Relaxed structures: GeTi3O8

One point defect at a time was put into GeTi3O8: O vacancy (site 1 of 3); Ti vacancy (site 1 of 2). The perfect cell has 36 atoms. Its lattice was held, and the atoms relaxed.

A neutral O vacancy (site 1 of 3) in GeTi3O8 (Immm), 36-atom cell, spin-polarized, relaxed in PBEsol (VASP):
{"group": "Imm2", "cell": {"a": 6.442, "b": 17.617, "c": 6.434}, "sites": [["Ge", "2a", 0, 0, 0.9497], ["Ge", "4d", 0, 0.3339, 0.9959], ["O", "2a", 0, 0, 0.6656], ["O", "2b", 0, 0.5, 0.298], ["O", "2b", 0, 0.5, 0.6988], ["O", "4d", 0, 0.1677, 0.3094], ["O", "4d", 0, 0.1715, 0.7074], ["O", "4d", 0, 0.3356, 0.7013], ["O", "4d", 0, 0.3363, 0.2939], ["O", "8e", 0.1896, 0.078, 0.0021], ["O", "8e", 0.1954, 0.2517, 0.0017], ["O", "8e", 0.2, 0.4156, 0.9957], ["Ti", "2b", 0, 0.5, 0.9967], ["Ti", "4d", 0, 0.0977, 0.5257], ["Ti", "4d", 0, 0.1678, 0.0179], ["Ti", "4d", 0, 0.2585, 0.4957], ["Ti", "4d", 0, 0.4197, 0.4989]]}

A neutral Ti vacancy (site 1 of 2) in GeTi3O8 (Immm), 36-atom cell, spin-polarized, relaxed in PBEsol (VASP):
35
Lattice="0 -6.4337 0 -6.4419 0 0 3.221 -3.2168 -8.8084" pbc="T T T"
Ti 0 -6.434 -8.74
O -2.127 -3.217 -7.397
O 2.127 -3.217 -7.397
Ti -3.221 -6.434 -7.338
O -1.265 -6.434 -7.283
O 1.265 -6.434 -7.283
O -3.221 -7.698 -5.862
Ge 0 -6.434 -5.869
O -3.221 -5.169 -5.862
O 0 -8.263 -5.76
O 0 -4.604 -5.76
Ti -3.221 -3.217 -5.788
Ti 0 -3.217 -4.604
O -1.271 -6.434 -4.421
O 1.271 -6.434 -4.421
Ti -3.221 -6.434 -4.331
O -4.48 -3.217 -4.342
O -1.961 -3.217 -4.342
Ti 0 -6.434 -2.957
O -3.221 -5.124 -2.956
O -3.221 -1.309 -2.956
O 0 -4.496 -2.941
Ge -3.221 -3.217 -2.908
O 0 -1.938 -2.941
Ti 0 -3.217 -1.568
O -5.19 -6.434 -1.459
O -1.252 -6.434 -1.459
O -4.482 -3.217 -1.514
O -1.96 -3.217 -1.514
Ti -3.221 -6.434 -1.276
Ge 0 -6.434 -0.092
O -3.221 -5.082 -0.105
O -3.221 -1.352 -0.105
O 0 -4.495 -0.017
O 0 -1.938 -0.017
